Relaxed structures: Nb2WMoSe8

In Nb2WMoSe8, one Se atom in 16 (site 2 of 4) was replaced by Cl or Br. All runs used one cell of 24 atoms, in which the atoms and the lattice relaxed.

Cl substituting for Se (site 2 of 4) in Nb2WMoSe8 (Pmm2), 1 in 16, relaxed in r2SCAN+rVV10 (VASP):
24
Lattice="-6.743 0 0 3.3715 -0.0004 5.8402 0 13.0204 -0.0009" pbc="T T T"
Nb -4.975 6.516 0.925
Nb -1.768 6.516 0.925
Se -5.058 1.631 0.977
Se -1.685 1.631 0.977
Se -5.058 11.375 0.976
Se -1.685 11.375 0.976
Cl 0 4.945 1.946
Se 0 8.131 1.946
Se -3.372 8.226 1.946
Se -3.372 4.795 1.958
W -3.372 13.013 1.953
W 0 13.012 1.954
Se -3.372 1.634 3.891
Se 0 1.635 3.89
Nb -3.372 6.518 3.893
Se -3.372 11.373 3.89
Se 0 11.371 3.89
Nb 0 6.516 3.988
Se -1.696 4.795 4.86
Se 1.696 4.795 4.86
Se -1.686 8.225 4.866
Se 1.686 8.225 4.866
Mo -1.685 13.013 4.86
Mo 1.685 13.013 4.86

Cl substituting for Se (site 2 of 4) in Nb2WMoSe8 (Pmm2), 1 in 16, relaxed in rev-vdW-DF2 (VASP):
24
Lattice="-6.7248 0 0 3.3624 -0.0007 5.8243 0 12.9379 -0.0015" pbc="T T T"
Nb -4.966 6.476 0.925
Nb -1.759 6.476 0.925
Se -5.044 1.65 0.972
Se -1.681 1.65 0.972
Se -5.044 11.27 0.971
Se -1.68 11.27 0.971
Cl 0 4.907 1.94
Se 0 8.112 1.94
Se -3.362 8.202 1.94
W -3.362 12.928 1.946
W 0 12.927 1.947
Se -3.362 4.736 1.951
Se -3.362 1.649 3.883
Se 0 1.651 3.883
Nb -3.362 6.476 3.881
Se -3.362 11.27 3.881
Se 0 11.267 3.88
Nb 0 6.475 3.971
Se -1.691 4.736 4.846
Se 1.691 4.736 4.846
Mo -1.681 12.928 4.847
Mo 1.681 12.928 4.847
Se -1.68 8.202 4.853
Se 1.68 8.202 4.853

Br substituting for Se (site 2 of 4) in Nb2WMoSe8 (Pmm2), 1 in 16, relaxed in r2SCAN+rVV10 (VASP):
24
Lattice="-6.7645 0 0 3.3822 -0.0002 5.8588 0 13.054 -0.0005" pbc="T T T"
Nb -4.978 6.553 0.921
Nb -1.786 6.553 0.921
Se -5.072 1.621 0.978
Se -1.693 1.621 0.978
Se -5.075 11.406 0.98
Se -1.69 11.406 0.98
Se -3.382 4.836 1.966
Br 0 4.825 1.952
Se 0 8.14 1.953
Se -3.382 8.264 1.957
W -3.382 13.04 1.96
W 0 13.041 1.96
Se -3.382 1.626 3.903
Se 0 1.625 3.905
Nb -3.382 6.56 3.906
Se -3.382 11.403 3.902
Se 0 11.402 3.901
Nb 0 6.553 4.015
Se -1.702 4.836 4.875
Se 1.702 4.836 4.875
Se -1.694 8.264 4.88
Se 1.694 8.264 4.88
Mo -1.691 13.04 4.875
Mo 1.691 13.04 4.875

Br substituting for Se (site 2 of 4) in Nb2WMoSe8 (Pmm2), 1 in 16, relaxed in rev-vdW-DF2 (VASP):
24
Lattice="-6.7473 0 0 3.3736 -0.0003 5.8438 0 12.9703 -0.0007" pbc="T T T"
Nb -4.971 6.512 0.922
Nb -1.776 6.512 0.922
Se -5.058 1.639 0.974
Se -1.689 1.639 0.974
Se -5.062 11.3 0.975
Se -1.685 11.3 0.975
Br 0 4.783 1.947
Se 0 8.122 1.948
Se -3.374 4.777 1.959
Se -3.374 8.239 1.95
W -3.374 12.954 1.954
W 0 12.956 1.954
Se -3.374 1.642 3.895
Se 0 1.641 3.898
Nb -3.374 6.517 3.895
Se -3.374 11.299 3.894
Se 0 11.298 3.892
Nb 0 6.512 3.998
Se -1.697 4.776 4.863
Se 1.697 4.776 4.863
Se -1.689 8.239 4.868
Se 1.689 8.239 4.868
Mo -1.687 12.954 4.863
Mo 1.687 12.954 4.863
